Relaxed structures: TiZnGa

One point defect at a time was put into TiZnGa: Ga-on-Ti antisite; Ga-on-Zn antisite. The perfect cell has 36 atoms. Its lattice was held, and the atoms relaxed.

TiZnGa (P-6m2), relaxed in PBEsol:
{"group": "P-6m2", "cell": {"a": 4.18, "c": 2.935}, "sites": [["Ga", "1f", "2/3", "1/3", 0.5], ["Ti", "1a", 0, 0, 0], ["Zn", "1d", "1/3", "2/3", 0.5]]}

A neutral Ga-on-Ti antisite in TiZnGa (P-6m2), 36-atom cell, relaxed in r2SCAN:
{"group": "P-6m2", "cell": {"a": 8.398, "c": 8.876}, "sites": [["Ga", "1a", 0, 0, 0], ["Ga", "1d", "1/3", "2/3", 0.5], ["Ga", "2h", "1/3", "2/3", 0.1635], ["Ga", "3k", 0.333, 0.1665, 0.5], ["Ga", "6n", 0.3379, 0.169, 0.1658], ["Ti", "2g", 0, 0, 0.3257], ["Ti", "3j", 0.5021, 0.0042, 0], ["Ti", "6n", 0.0021, 0.5011, 0.3325], ["Zn", "1f", "2/3", "1/3", 0.5], ["Zn", "2i", "2/3", "1/3", 0.1734], ["Zn", "3k", 0.1663, 0.3325, 0.5], ["Zn", "6n", 0.1673, 0.3346, 0.1651]]}

A neutral Ga-on-Ti antisite in TiZnGa (P-6m2), 36-atom cell, relaxed in PBEsol:
{"group": "P-6m2", "cell": {"a": 8.36, "c": 8.806}, "sites": [["Ga", "1a", 0, 0, 0], ["Ga", "1d", "1/3", "2/3", 0.5], ["Ga", "2h", "1/3", "2/3", 0.1636], ["Ga", "3k", 0.333, 0.1665, 0.5], ["Ga", "6n", 0.3382, 0.1691, 0.1658], ["Ti", "2g", 0, 0, 0.3262], ["Ti", "3j", 0.502, 0.0041, 0], ["Ti", "6n", 0.002, 0.501, 0.3325], ["Zn", "1f", "2/3", "1/3", 0.5], ["Zn", "2i", "2/3", "1/3", 0.1735], ["Zn", "3k", 0.1663, 0.3326, 0.5], ["Zn", "6n", 0.1674, 0.3348, 0.1658]]}

A neutral Ga-on-Zn antisite in TiZnGa (P-6m2), 36-atom cell, relaxed in r2SCAN:
{"group": "P-6m2", "cell": {"a": 8.398, "c": 8.876}, "sites": [["Ga", "1a", 0, 0, 0], ["Ga", "1e", "2/3", "1/3", 0], ["Ga", "2i", "2/3", "1/3", 0.3318], ["Ga", "3j", 0.1693, 0.3386, 0], ["Ga", "6n", 0.1669, 0.3337, 0.3344], ["Ti", "1d", "1/3", "2/3", 0.5], ["Ti", "2h", "1/3", "2/3", 0.1675], ["Ti", "3k", 0.3352, 0.1676, 0.5], ["Ti", "6n", 0.3306, 0.1653, 0.1667], ["Zn", "2g", 0, 0, 0.3388], ["Zn", "3j", 0.5009, 0.0018, 0], ["Zn", "6n", 0.5002, 0.0003, 0.3331]]}

A neutral Ga-on-Zn antisite in TiZnGa (P-6m2), 36-atom cell, relaxed in PBEsol:
{"group": "P-6m2", "cell": {"a": 8.36, "c": 8.806}, "sites": [["Ga", "1a", 0, 0, 0], ["Ga", "1e", "2/3", "1/3", 0], ["Ga", "2i", "2/3", "1/3", 0.3318], ["Ga", "3j", 0.1694, 0.3388, 0], ["Ga", "6n", 0.1668, 0.3337, 0.3344], ["Ti", "1d", "1/3", "2/3", 0.5], ["Ti", "2h", "1/3", "2/3", 0.1675], ["Ti", "3k", 0.3353, 0.1676, 0.5], ["Ti", "6n", 0.3306, 0.1653, 0.1667], ["Zn", "2g", 0, 0, 0.3388], ["Zn", "3j", 0.5009, 0.0019, 0], ["Zn", "6n", 0.5001, 0.0003, 0.333]]}
